Relaxed structures: Mn2SbBi

Films of Mn2SbBi with (11-20) faces were cut to different thicknesses. Each has the bulk's composition, and bare surfaces. The in-plane lattice was held at the bulk's, and all atoms relaxed.

The (11-20) surface of Mn2SbBi (P-6m2), 4.2 Å film, spin-polarized, relaxed in PBE (VASP):
8
Lattice="5.6999 0 0 0 7.2826 0 0 0 15.1007" pbc="T T F"
Bi 0 1.825 6.063
Sb 2.85 5.458 6.233
Mn 1.44 0 7.545
Mn 4.26 0 7.545
Mn 1.44 3.641 7.556
Mn 4.26 3.641 7.556
Sb 2.85 1.817 8.868
Bi 0 5.466 9.037

The (11-20) surface of Mn2SbBi (P-6m2), 6.3 Å film, spin-polarized, relaxed in PBE (VASP):
12
Lattice="5.6999 0 0 0 7.2826 0 0 0 17.2013" pbc="T T F"
Bi 0 1.186 6.387
Mn 1.455 3.638 6.619
Mn 4.245 3.638 6.619
Sb 2.85 6.04 6.568
Mn 1.447 0.043 8.601
Mn 4.253 0.043 8.601
Sb 2.85 2.355 8.601
Bi 0 4.966 8.601
Mn 1.455 3.638 10.583
Mn 4.245 3.638 10.583
Sb 2.85 6.04 10.633
Bi 0 1.186 10.814

The (11-20) surface of Mn2SbBi (P-6m2), 8.4 Å film, spin-polarized, relaxed in PBE (VASP):
16
Lattice="5.6999 0 0 0 7.2826 0 0 0 19.302" pbc="T T F"
Bi 0 1.253 6.313
Sb 2.85 5.929 6.496
Mn 1.445 3.62 6.759
Mn 4.255 3.62 6.759
Mn 1.462 0.04 8.408
Mn 4.238 0.04 8.408
Sb 2.85 2.416 8.765
Bi 0 4.931 8.759
Bi 0 1.29 10.543
Sb 2.85 6.057 10.537
Mn 1.462 3.681 10.894
Mn 4.238 3.681 10.894
Mn 1.445 7.261 12.543
Mn 4.255 7.261 12.543
Sb 2.85 2.287 12.806
Bi 0 4.894 12.989
